Hexagonal Mg3Y3AgCuZn from first principles

The starting structure is a calculated one from the Open Quantum Materials Database.

Method
r2SCAN: meta-GGA DFT (VASP), gave the structure
HSE06: hybrid DFT (VASP), at the r2SCAN geometry
PBEsol: plane-wave DFT (GPAW), relaxed for itself
PET-OMat-S: machine-learned potential, relaxed for itself

Computing times, on virtual CPUs of a shared Intel Xeon server
Method | k-points | One run
r2SCAN (VASP) | 5×5×7 | not given
r2SCAN (GPAW) | 5×5×7 | 9.1 min on 8 CPUs
PBEsol (GPAW) | 5×5×7 | 3.5 min on 2 CPUs
mBEEF (VASP) | 5×5×7 | not given
SCAN (GPAW) | 5×5×7 | 12 min on 2 CPUs
HSE06 (VASP) | 6×6×8 | not given
PET-OMat-S | n/a | under 1 s on 1 CPU
One run is the wall time to compute the 9-atom cell from scratch, at fixed geometry with those k-points, plus any analysis of its bands, orbitals and charges, which differs between methods. HSE06 (VASP) takes its exact exchange from every second k-point along each axis.

HSE06 tends to make a metal's bands too wide and its moments too large, so a GGA is often nearer to measurement. The density of states is a broadened average over interpolated bands, and can be 20% or more from the value at the Fermi level itself.

Structure
data_Mg3Y3AgCuZn
_symmetry_space_group_name_H-M 'P-6'
_symmetry_Int_Tables_number 174
_cell_length_a 7.498
_cell_length_b 7.498
_cell_length_c 4.159
_cell_angle_alpha 90
_cell_angle_beta 90
_cell_angle_gamma 120
loop_
_atom_site_label
_atom_site_fract_x
_atom_site_fract_y
_atom_site_fract_z
Mg1 0.2391 0.001 0.5
Cu1 0 0 0
Zn1 0.6667 0.3333 0.5
Y1 0.5944 0.005 0
Ag1 0.3333 0.6667 0.5

Properties
Formation energy (eV/atom): r2SCAN gives −0.287, PBEsol gives −0.264, PET-OMat-S gives −0.271
Volume per atom (Å³): r2SCAN gives 22.50, PBEsol gives 21.80, PET-OMat-S gives 22.58
Bulk modulus (GPa): PET-OMat-S gives 55
Density of states at E_F (states/eV per atom): r2SCAN gives 0.79, HSE06 gives 0.61, PBEsol gives 0.89

It has no band gap in r2SCAN. It has none in HSE06 either.

Stability
At 0 K, PET-OMat-S finds no imaginary vibration in a supercell of 18 atoms.